Relaxed structures: GeS2

Biaxial strain was applied to a sheet of GeS2 in its plane. Positive strain is tensile. Only the atoms relaxed in the strained cells.

A sheet of GeS2, relaxed in PBEsol (VASP):
3
Lattice="3.4697 0 0 0 3.4697 0 0 0 15.8547" pbc="T T F"
S 0 1.735 6.501
Ge 1.735 1.735 7.927
S 1.735 0 9.354

A sheet of GeS2, relaxed in SCAN (VASP):
3
Lattice="3.4824 0 0 0 3.4824 0 0 0 15.8547" pbc="T T F"
S 0 1.741 6.517
Ge 1.741 1.741 7.927
S 1.741 0 9.338

A sheet of GeS2, -0.8% biaxial strain in its plane, relaxed in PBE (GPAW):
3
Lattice="3.483 0 0 0 3.483 0 0 0 15.8547" pbc="T T F"
S 0 1.741 6.491
Ge 1.741 1.741 7.927
S 1.741 0 9.363

A sheet of GeS2, -0.8% biaxial strain in its plane, relaxed in PBEsol (VASP):
3
Lattice="3.442 0 0 0 3.442 0 0 0 15.8547" pbc="T T F"
S 0 1.721 6.493
Ge 1.721 1.721 7.927
S 1.721 0 9.361

A sheet of GeS2, +0.8% biaxial strain in its plane, relaxed in PBE (GPAW):
3
Lattice="3.5392 0 0 0 3.5392 0 0 0 15.8547" pbc="T T F"
S 0 1.77 6.506
Ge 1.77 1.77 7.927
S 1.77 0 9.348

A sheet of GeS2, +0.8% biaxial strain in its plane, relaxed in PBEsol (VASP):
3
Lattice="3.4975 0 0 0 3.4975 0 0 0 15.8547" pbc="T T F"
S 0 1.749 6.509
Ge 1.749 1.749 7.927
S 1.749 0 9.346

A sheet of GeS2, +1.6% biaxial strain in its plane, relaxed in PBE (GPAW):
3
Lattice="3.5673 0 0 0 3.5673 0 0 0 15.8547" pbc="T T F"
S 0 1.784 6.514
Ge 1.784 1.784 7.927
S 1.784 0 9.341

A sheet of GeS2, +1.6% biaxial strain in its plane, relaxed in PBEsol (VASP):
3
Lattice="3.5253 0 0 0 3.5253 0 0 0 15.8547" pbc="T T F"
S 0 1.763 6.516
Ge 1.763 1.763 7.927
S 1.763 0 9.338

A sheet of GeS2, +1.6% biaxial strain in its plane, relaxed in SCAN (VASP):
3
Lattice="3.5381 0 0 0 3.5381 0 0 0 15.8547" pbc="T T F"
S 0 1.769 6.533
Ge 1.769 1.769 7.927
S 1.769 0 9.322
